ThTiB4 (Cmmm)

ThTiB4 was derived from ThVB4 (Cmmm) by replacing V by Ti.

r2SCAN: meta-GGA DFT (our DFT code), gave the structure
PBEsol: plane-wave DFT (our DFT code), relaxed for itself
PET-MAD-S 1.6: machine-learned potential, relaxed for itself
BLYP: plane-wave DFT (VASP), at the r2SCAN geometry

Computing times, on virtual CPUs of a shared Intel Xeon (Granite Rapids) server
Method | k-points | One run
r2SCAN (our DFT code) | 5×5×8 | 84 s on 1 CPU
r2SCAN (VASP) | 5×5×8 | not given
PBEsol (our DFT code) | 5×5×8 | 39 s on 1 CPU
BLYP (VASP) | 5×5×8 | not given
LAK (VASP) | 5×5×8 | not given
PET-MAD-S 1.6 | n/a | under 1 s on 1 CPU
One run is the wall time to compute the 12-atom cell from scratch, at fixed geometry with those k-points, plus any analysis of its bands, orbitals and charges, which differs between methods.

The density of states is a broadened average over interpolated bands, and can be 20% or more from the value at the Fermi level itself.

Orthorhombic, Cmmm (No. 65), with a = 7.594 Å, b = 9.727 Å, c = 3.713 Å
B 8q (0.221, 0.156, 1/2), 4h (0.372, 0, 1/2), 4j (0, 0.090, 1/2)
Ti 4g (0.170, 0, 0)
Th 4i (0, 0.303, 0)

At 0 K, r2SCAN finds no imaginary vibration at the zone centre.

Formation energy (eV/atom): r2SCAN gives −0.732, PBEsol gives −0.734, PET-MAD-S 1.6 gives −0.769
Volume per atom (Å³): r2SCAN gives 11.43, PBEsol gives 11.16, PET-MAD-S 1.6 gives 11.23
Bulk modulus (GPa): PBEsol gives 211, PET-MAD-S 1.6 gives 179
Density of states within 0.4 eV of E_F (states/eV per atom): r2SCAN gives 0.29, PBEsol gives 0.33, BLYP gives 0.34
Shear modulus (GPa): PBEsol gives 187, PET-MAD-S 1.6 gives 161
Debye temperature from elasticity (K): PBEsol gives 707, PET-MAD-S 1.6 gives 657
Highest phonon at Γ (cm⁻¹): r2SCAN gives 838, PBEsol gives 851, PET-MAD-S 1.6 gives 853

It has no band gap in r2SCAN.